Relaxed structures: RuO2

In RuO2, every Ru atom was replaced by Nb, Ta or Ir. Each began in the structure of RuO2, and the atoms and the lattice relaxed within its symmetry.

RuO2 (Pa-3), relaxed in LDA:
{"group": "Pa-3", "cell": {"a": 4.779}, "sites": [["O", "8c", 0.1487, 0.6487, 0.8513], ["Ru", "4a", 0, 0, 0]]}

NbO2 (Pa-3), unstable to distortion according to a learned potential, relaxed in LDA:
{"group": "Pa-3", "cell": {"a": 4.995}, "sites": [["Nb", "4a", 0, 0, 0], ["O", "8c", 0.1553, 0.6553, 0.8447]]}

TaO2 (Pa-3), unstable to distortion according to a learned potential, relaxed in LDA:
{"group": "Pa-3", "cell": {"a": 4.993}, "sites": [["O", "8c", 0.1541, 0.6541, 0.8459], ["Ta", "4a", 0, 0, 0]]}

NbO2 (Pa-3), held on the lattice of RuO2, relaxed in LDA:
{"group": "Pa-3", "cell": {"a": 4.779}, "sites": [["Nb", "4a", 0, 0, 0], ["O", "8c", 0.1482, 0.6482, 0.8518]]}
